CrCu4Rh2Pd (P-4m2)

This crystal was built from CrRh6Pd (P4/mmm) by replacing 66.7% of the Rh by Ir in an ordered pattern, then replacing Ir by Cu.

How was it computed?
Structure relaxed by PBEsol in the program VASP. Also run on that structure: r2SCAN (VASP) and r2SCAN-L (VASP). Relaxed separately: the machine-learned potential PET-OMat-S.

Computing times, on virtual CPUs of a shared Intel Xeon server
Method | k-points | One run
PBEsol (VASP) | 11×11×5 | not given
r2SCAN (VASP) | 11×11×5 | not given
r2SCAN-L (VASP) | 11×11×5 | not given
PET-OMat-S | n/a | under 1 s on 1 CPU
PBEsol+DMFT (w2dynamics) | 12×12×6 | 16 min on 16 CPUs
One run is the wall time to compute the 8-atom cell from scratch, at fixed geometry with those k-points, plus any analysis of its bands, orbitals and charges, which differs between methods. DMFT's k-points and times are for primitive cells, which can have fewer atoms, and one run covers its bands and all the iterations of its loop.

r2SCAN-L is an orbital-free form of r2SCAN, which takes the density's Laplacian in place of the kinetic energy density. The density of states is a broadened average over interpolated bands, and can be 20% or more from the value at the Fermi level itself. The spins were started parallel, and another order may lie lower.

Where are the atoms?
data_CrCu4Rh2Pd
_symmetry_space_group_name_H-M 'P-4m2'
_symmetry_Int_Tables_number 115
_cell_length_a 3.689
_cell_length_b 3.689
_cell_length_c 7.338
_cell_angle_alpha 90
_cell_angle_beta 90
_cell_angle_gamma 90
loop_
_atom_site_label
_atom_site_fract_x
_atom_site_fract_y
_atom_site_fract_z
Cr1 0 0 0
Cu1 0.5 0.5 0
Cu2 0.5 0.5 0.5
Cu3 0.5 0 0.2466
Rh1 0 0.5 0.2321
Pd1 0 0 0.5

What is known of its stability?
At 0 K, PET-OMat-S finds no imaginary vibration in a supercell of 32 atoms. In PBEsol it is unstable against its elements.

What does the calculation predict?
Formation energy (eV/atom): PBEsol gives 0.049, PET-OMat-S gives 0.029
Spin moment per atom (μB): PBEsol gives 0.20, r2SCAN gives 0.29, r2SCAN-L gives 0.26
Volume per atom (Å³): PBEsol gives 12.48, PET-OMat-S gives 12.98
Bulk modulus (GPa): PET-OMat-S gives 159
Density of states at E_F (states/eV per atom): PBEsol gives 0.78, r2SCAN gives 0.63, r2SCAN-L gives 0.71

It has no band gap in PBEsol, and the states at the Fermi level are mainly Cr d and Rh d. Dynamical mean-field theory (PBEsol+DMFT in w2dynamics; U = 4.5 eV and J = 0.7 eV on Cr d; U = 9.4 eV and J = 0.98 eV on Cu d; U = 5.1 eV and J = 0.7 eV on Pd d; U = 4.5 eV and J = 0.67 eV on Rh d) describes the paramagnet at 600 K. Such results depend on U and J. The paramagnet is a bad metal, in which d electrons of Cr scatter too strongly to form quasiparticles, so it has no mass enhancement. It has unscreened d moments of up to 2.5 μB.